Computed properties of Ga3Te2Se (C2/m)

The starting structure is that of GaTe (C2/m), with 1/3 of the Te replaced by Se in one ordered arrangement.

Method
GPAW relaxed the cell in PBE+D3(BJ), with GPAW's PBE PAW data sets, plane waves to 450 eV, Gaussian smearing of 0.02 eV, D3(BJ) dispersion. That geometry also served for the hybrid HSE06@PBE (GPAW). A copy was also relaxed with the machine-learned potential PET-OMAD-S+D3(BJ).

Computing times, on virtual CPUs of a shared server
Method | k-points | One run
PBE+D3(BJ) (GPAW) | 6×6×3 | 2.9 min on 4 CPUs
MS2 (GPAW) | 6×6×3 | 5.4 min on 4 CPUs
HSE06@PBE (GPAW) | 3×3×2 | 3.1 min on 2 CPUs
PET-OMAD-S+D3(BJ) | n/a | under 1 s on 1 CPU
One run is the wall time to compute the 12-atom cell from scratch, at fixed geometry with those k-points, plus any analysis of its bands, orbitals and charges, which differs between methods.

The HSE06@PBE k-mesh misses a band edge, which was reached by a step of 0.50 eV along the PBE+D3(BJ) bands. Spin-orbit coupling is left out of the properties listed below, though the crystal holds Te.

Structure
{"space_group": "C2/m (No. 12)", "abc_angstrom": [17.091, 4.006, 10.142], "angles": [90, 103.43, 90], "sites": [["Ga", "4i", 0.1372, 0, 0.433], ["Ga", "4i", 0.236, 0, 0.2938], ["Ga", "4i", 0.5637, 0, 0.0866], ["Se", "4i", 0.15, 0, 0.0591], ["Te", "4i", 0.1606, 0, 0.7008], ["Te", "4i", 0.5361, 0, 0.3377]]}

Properties
Property | PBE+D3(BJ) | HSE06@PBE | PET-OMAD-S+D3(BJ)
Band gap (eV) | 0.78 | 1.25 | n/a
Formation energy (eV/atom) | −0.387 | n/a | −0.330
Volume per atom (Å³) | 28.14 | n/a | 26.21
Bulk modulus (GPa) | n/a | n/a | 30

In PBE+D3(BJ) the gap is direct; the valence edge is mainly Te p and Ga p.

Experiment
The measured band gap is 1.78 eV (Cai et al., 2018), while HSE06@PBE gives 1.25 eV.

Stability
At 0 K, PET-OMAD-S+D3(BJ) finds no imaginary vibration in a supercell of 24 atoms.